Orthorhombic Sb2GeO5 from first principles

This crystal was derived from Bi2CO5 (Imm2) by replacing Bi by Sb, then replacing C by Ge.

How was it computed?
Structure relaxed by PBE+D3(BJ) in the program VASP. Also run on that structure: r2SCAN+D3(BJ) (VASP).

Computing times, on virtual CPUs of a shared server
Method | k-points | One run
PBE+D3(BJ) (VASP) | 10×10×10 | 5.7 min on 1 CPU
r2SCAN+D3(BJ) (VASP) | 10×10×10 | 2.7 min on 8 CPUs
One run is the wall time to compute the 8-atom cell from scratch, at fixed geometry with those k-points, plus any analysis of its bands, orbitals and charges, which differs between methods.

A machine-learned potential finds that this structure, once disturbed, distorts and gains at least 467 meV per atom.

What does the calculation predict?
Band gap (eV): PBE+D3(BJ) gives 0.27, r2SCAN+D3(BJ) gives 0.43
Formation energy (eV/atom): PBE+D3(BJ) gives −0.974
Volume per atom (Å³): PBE+D3(BJ) gives 15.93

Where are the atoms?
The crystal is orthorhombic, Imm2 (No. 44), with a = 3.378 Å, b = 4.923 Å, c = 15.325 Å. Its sites are Ge 2b (0, 1/2, 0.3412); O 2b (0, 1/2, 0.4510), 4d (0, 0.236, 0.2687), 2a (0, 0, 0.0962), 2a (0, 0, 0.6195); Sb 2b (1/2, 0, 0.1942), 2b (0, 1/2, 0.0426). Ge has 3 O at 1.68 to 1.71 Å.